Relaxed structures: La2NiO4

In La2NiO4, a fraction x of the Ni atoms was replaced by Fe. Every composition used one cell of 14 atoms with 2 of these sites, and the atoms and the lattice relaxed.

La2NiO4 (Cmce), spin-polarized, relaxed in PBEsol (VASP):
{"group": "Cmce", "cell": {"a": 5.302, "b": 12.767, "c": 5.355}, "sites": [["La", "8f", 0, 0.1369, 0.5068], ["Ni", "4a", 0, 0, 0], ["O", "8e", 0.25, 0.0058, 0.25], ["O", "8f", 0, 0.1803, 0.972]]}
